Relaxed structures: GeSe

Hydrostatic pressure was applied to GeSe. The atoms and the lattice relaxed at each pressure.

GeSe (P63/mmc), unstable to distortion according to a learned potential, relaxed in r2SCAN (VASP):
{"group": "P6_3/mmc", "cell": {"a": 3.894, "c": 6.927}, "sites": [["Ge", "2a", 0, 0, 0], ["Se", "2c", "1/3", "2/3", 0.25]]}

GeSe (P63/mmc), unstable to distortion according to a learned potential, relaxed in PBEsol (GPAW):
{"group": "P6_3/mmc", "cell": {"a": 3.835, "c": 6.871}, "sites": [["Ge", "2a", 0, 0, 0], ["Se", "2c", "1/3", "2/3", 0.25]]}

GeSe (P63/mmc), unstable to distortion according to a learned potential, relaxed in rMS-RPBEl (VASP):
{"group": "P6_3/mmc", "cell": {"a": 3.882, "c": 6.98}, "sites": [["Ge", "2a", 0, 0, 0], ["Se", "2c", "1/3", "2/3", 0.25]]}

GeSe (P63/mmc), unstable to distortion according to a learned potential, relaxed in vdW-DF-cx (SIESTA):
{"group": "P6_3/mmc", "cell": {"a": 3.926, "c": 6.998}, "sites": [["Ge", "2a", 0, 0, 0], ["Se", "2c", "1/3", "2/3", 0.25]]}

GeSe (P63/mmc), at 0.5 GPa, relaxed in r2SCAN (VASP):
{"group": "P6_3/mmc", "cell": {"a": 3.88, "c": 6.919}, "sites": [["Ge", "2a", 0, 0, 0], ["Se", "2c", "1/3", "2/3", 0.25]]}

GeSe (P63/mmc), at 0.5 GPa, relaxed in PBEsol (GPAW):
{"group": "P6_3/mmc", "cell": {"a": 3.819, "c": 6.87}, "sites": [["Ge", "2a", 0, 0, 0], ["Se", "2c", "1/3", "2/3", 0.25]]}

GeSe (P63/mmc), at 0.5 GPa, relaxed in rMS-RPBEl (VASP):
{"group": "P6_3/mmc", "cell": {"a": 3.866, "c": 6.972}, "sites": [["Ge", "2a", 0, 0, 0], ["Se", "2c", "1/3", "2/3", 0.25]]}

GeSe (P63/mmc), at 0.5 GPa, relaxed in vdW-DF-cx (SIESTA):
{"group": "P6_3/mmc", "cell": {"a": 3.907, "c": 6.996}, "sites": [["Ge", "2a", 0, 0, 0], ["Se", "2c", "1/3", "2/3", 0.25]]}

GeSe (P63/mmc), at 1 GPa, relaxed in r2SCAN (VASP):
{"group": "P6_3/mmc", "cell": {"a": 3.867, "c": 6.911}, "sites": [["Ge", "2a", 0, 0, 0], ["Se", "2c", "1/3", "2/3", 0.25]]}

GeSe (P63/mmc), at 1 GPa, relaxed in PBEsol (GPAW):
{"group": "P6_3/mmc", "cell": {"a": 3.803, "c": 6.871}, "sites": [["Ge", "2a", 0, 0, 0], ["Se", "2c", "1/3", "2/3", 0.25]]}

GeSe (P63/mmc), at 1 GPa, relaxed in rMS-RPBEl (VASP):
{"group": "P6_3/mmc", "cell": {"a": 3.852, "c": 6.963}, "sites": [["Ge", "2a", 0, 0, 0], ["Se", "2c", "1/3", "2/3", 0.25]]}

GeSe (P63/mmc), at 1 GPa, relaxed in vdW-DF-cx (SIESTA):
{"group": "P6_3/mmc", "cell": {"a": 3.888, "c": 6.992}, "sites": [["Ge", "2a", 0, 0, 0], ["Se", "2c", "1/3", "2/3", 0.25]]}

GeSe (P63/mmc), at 2 GPa, relaxed in r2SCAN (VASP):
{"group": "P6_3/mmc", "cell": {"a": 3.839, "c": 6.898}, "sites": [["Ge", "2a", 0, 0, 0], ["Se", "2c", "1/3", "2/3", 0.25]]}

GeSe (P63/mmc), at 2 GPa, relaxed in PBEsol (GPAW):
{"group": "P6_3/mmc", "cell": {"a": 3.765, "c": 6.887}, "sites": [["Ge", "2a", 0, 0, 0], ["Se", "2c", "1/3", "2/3", 0.25]]}

GeSe (P63/mmc), at 2 GPa, relaxed in rMS-RPBEl (VASP):
{"group": "P6_3/mmc", "cell": {"a": 3.826, "c": 6.943}, "sites": [["Ge", "2a", 0, 0, 0], ["Se", "2c", "1/3", "2/3", 0.25]]}

GeSe (P63/mmc), at 2 GPa, relaxed in vdW-DF-cx (SIESTA):
{"group": "P6_3/mmc", "cell": {"a": 3.864, "c": 6.968}, "sites": [["Ge", "2a", 0, 0, 0], ["Se", "2c", "1/3", "2/3", 0.25]]}
